Crystal record: VTaSe4 (Cmmm)

This crystal was derived from CrTaSe4 (Cmmm; itself made from NbO2 by substitution) by replacing Cr by V.

How was it computed?
The geometry is from PBE (GPAW, 550 eV cutoff) under symmetry constraints. Single-point runs followed with r2SCAN+rVV10 (VASP). Values from the machine-learned potential PET-OMat-S follow a separate relaxation.

Computing times, on virtual CPUs of a shared server
Method | k-points | One run
PBE (GPAW) | 6×6×11 | 2 min on 8 CPUs
r2SCAN+rVV10 (VASP) | 6×6×11 | not given
PET-OMat-S | n/a | under 1 s on 1 CPU
One run is the wall time to compute the 6-atom cell from scratch, at fixed geometry with those k-points, plus any analysis of its bands, orbitals and charges, which differs between methods.

The density of states is a broadened average over interpolated bands, and can be 20% or more from the value at the Fermi level itself. Bulk VTaSe4 was computed with parallel spins. At its relaxed geometry under PBE, one antiparallel start ends about 20 meV per magnetic atom higher, and no other order was tried.

Where are the atoms?
Orthorhombic, Cmmm (No. 65), with a = 8.666 Å, b = 8.861 Å, c = 3.573 Å
V 2a (0, 0, 0)
Se 4i (0, 0.294, 0), 4h (0.198, 0, 1/2)
Ta 2c (0, 1/2, 1/2)

What does the calculation predict?
Property | PBE | PET-OMat-S | r2SCAN+rVV10
Formation energy (eV/atom) | −0.587 | −0.589 | n/a
Spin moment per atom (μB) | 0.29 | n/a | 0.31
Volume per atom (Å³) | 22.86 | 22.75 | n/a
Density of states at E_F (states/eV per atom) | 0.69 | n/a | 0.52

It has no band gap in PBE, and the states at the Fermi level are mainly V d.

What is known of its stability?
At 0 K, PET-OMat-S finds it unstable against strain.